Orthorhombic CsKNiCl5 from first principles

CsKNiCl5 was built from Rb2NiCl5 (I4mm) by replacing Rb by K, then replacing 50% of the K by Cs in an ordered pattern.

r2SCAN: meta-GGA DFT (our DFT code), gave the structure
HSE06: hybrid DFT (our DFT code), relaxed for itself

Computing times, on virtual CPUs of a shared AMD EPYC server
Method | k-points | One run
r2SCAN (our DFT code) | 5×5×5 | 3.5 min on 1 CPU
r2SCAN+rVV10 (our DFT code) | 5×5×5 | 99 s on 1 CPU
HSE06 (our DFT code) | 5×5×5 | 3.4 min on 6 CPUs
r2SCAN50 (our DFT code) | 3×3×3 | 3.4 min on 2 CPUs
PBEsol+DMFT (w2dynamics) | 6×6×6 | not given
One run is the wall time to compute the 8-atom cell from scratch, at fixed geometry with those k-points, plus any analysis of its bands, orbitals and charges, which differs between methods. Semilocal runs correct the energies, forces and stresses of r2SCAN50 (our DFT code) for a coarse k-mesh, and a single run's time leaves them out. DMFT's k-points and times are for primitive cells, which can have fewer atoms, and one run covers its bands and all the iterations of its loop.

Bulk CsKNiCl5 was computed with parallel spins. At its relaxed geometry under PBEsol, the lower of two antiparallel starts ends within 15 meV per magnetic atom, so the true order is left open. That test may not hold for r2SCAN, which finds much larger moments. A review of the runs doubts the band gap from LDA (SIESTA), as the k-points may have missed a band edge, or a crossing of bands.

The crystal is orthorhombic (Imm2). Its primitive cell in JSON:
{"lattice_angstrom": [[-3.484, 3.6485, 4.8028], [3.484, -3.6485, 4.8028], [3.484, 3.6485, -4.8028]], "species": ["Cl", "Cl", "Cl", "Cl", "Cl", "Ni", "Cs", "K"], "fractional": [[0.0162, 0.0162, 0.0], [0.9606, 0.5246, 0.9911], [0.9606, 0.9695, 0.436], [0.5335, 0.9695, 0.0089], [0.5335, 0.5246, 0.564], [0.7769, 0.7769, 0.0], [0.4931, 0.9931, 0.5], [0.005, 0.505, 0.5]]}

Method | Band gap (eV) | Formation energy (eV/atom) | Spin moment per atom (μB) | Volume per atom (Å³)
r2SCAN | 0.79 | −1.542 | 0.12 | 30.53
HSE06 | 1.77 | −1.461 | 0.12 | 31.84

In r2SCAN the valence edge is mainly Cl p and Ni d. r2SCAN50 typically makes a semiconductor's gap 2.2 eV too wide. The hybrid r2SCAN50 in our DFT code disagrees on the band gap, giving 3.15 eV. Local-orbital LDA in the program SIESTA disagrees on the volume per atom, giving 25.49 Å³. Dynamical mean-field theory (PBEsol+DMFT in w2dynamics; U = 8.9 eV and J = 0.93 eV on Ni d; a static U of 4 eV on Cl p) describes the paramagnet at 600 K. Such results depend on U and J, and a gap is typically 0.6 eV off. The paramagnet is an insulator, whose states are 42% Ni d just below the gap and 33% just above. It has a gap of about 0.4 eV and unscreened d moments of up to 1.0 μB.

At 0 K, r2SCAN finds a vibration that is very soft or unstable.